Relaxed structures: LuTlAsCl

Sheets with different numbers of (0001) layers were taken from layered LuTlAsCl, stacked as in the bulk. Indices refer to the conventional cell of the ordered crystal (R3m). Each sheet stands free in vacuum, and its atoms and in-plane lattice relaxed.

A sheet of LuTlAsCl (R3m), 1 layer, relaxed in PBE+D3(BJ):
4
Lattice="4.0015 0 0 -2.0008 3.4654 0 0 0 17.9117" pbc="T T F"
Tl 2.001 1.155 6.469
As 0 0 8.372
Lu 0 2.31 9.848
Cl 2.001 1.155 11.433

A sheet of LuTlAsCl (R3m), 2 layers, relaxed in PBE+D3(BJ):
8
Lattice="4.0035 0 0 -2.0017 3.4671 0 0 0 26.2069" pbc="T T F"
Tl 2.002 1.156 6.563
As 0 0 8.463
Lu 0 2.311 9.936
Cl 2.002 1.156 11.509
Tl 0 0 14.686
As 0 2.311 16.578
Lu 2.002 1.156 18.053
Cl 0 0 19.637

A sheet of LuTlAsCl (R3m), 4 layers, relaxed in PBE+D3(BJ):
16
Lattice="4.0028 0 0 -2.0014 3.4665 0 0 0 42.7973" pbc="T T F"
Tl 2.001 1.155 6.744
As 0 0 8.646
Lu 0 2.311 10.118
Cl 2.001 1.155 11.698
Tl 0 0 14.861
As 0 2.311 16.76
Lu 2.001 1.155 18.229
Cl 0 0 19.81
Tl 0 2.311 22.97
As 2.001 1.155 24.869
Lu 0 0 26.338
Cl 0 2.311 27.92
Tl 2.001 1.155 31.092
As 0 0 32.993
Lu 0 2.311 34.471
Cl 2.001 1.155 36.055
